Relaxed structures: SrPbSn2O6

In SrPbSn2O6, every Sn atom was replaced by Si, Ti, Zr or Nb. Each began in the structure of SrPbSn2O6, and the atoms and the lattice relaxed within its symmetry.

SrPbSi2O6 (P4/mmm), relaxed in PBE (VASP):
{"group": "P4/mmm", "cell": {"a": 3.72, "c": 7.458}, "sites": [["O", "1c", 0.5, 0.5, 0], ["O", "1d", 0.5, 0.5, 0.5], ["O", "4i", 0, 0.5, 0.2557], ["Pb", "1a", 0, 0, 0], ["Si", "2h", 0.5, 0.5, 0.2537], ["Sr", "1b", 0, 0, 0.5]]}

SrPbZr2O6 (P4/mmm), unstable to distortion according to a learned potential, relaxed in PBE (VASP):
{"group": "P4/mmm", "cell": {"a": 4.18, "c": 8.365}, "sites": [["O", "1c", 0.5, 0.5, 0], ["O", "1d", 0.5, 0.5, 0.5], ["O", "4i", 0, 0.5, 0.2562], ["Pb", "1a", 0, 0, 0], ["Sr", "1b", 0, 0, 0.5], ["Zr", "2h", 0.5, 0.5, 0.251]]}

SrPbTi2O6 (P4/mmm), held on the lattice of SrPbSn2O6, relaxed in PBE (VASP):
{"group": "P4/mmm", "cell": {"a": 4.119, "c": 8.239}, "sites": [["O", "1c", 0.5, 0.5, 0], ["O", "1d", 0.5, 0.5, 0.5], ["O", "4i", 0, 0.5, 0.255], ["Pb", "1a", 0, 0, 0], ["Sr", "1b", 0, 0, 0.5], ["Ti", "2h", 0.5, 0.5, 0.2522]]}
